Relaxed structures: NaKMnF4

In NaKMnF4, every Mn atom was replaced by Co or Ni. Each began in the structure of NaKMnF4, and the atoms and the lattice relaxed within its symmetry.

NaKCoF4 (I4mm), held on the lattice of NaKMnF4, spin-polarized, relaxed in PBEsol (GPAW):
{"group": "I4mm", "cell": {"a": 4.166, "c": 12.496}, "sites": [["Co", "2a", 0, 0, 0.9997], ["F", "2a", 0, 0, 0.1568], ["F", "2a", 0, 0, 0.8384], ["F", "4b", 0, 0.5, 0.0052], ["K", "2a", 0, 0, 0.3572], ["Na", "2a", 0, 0, 0.6375]]}
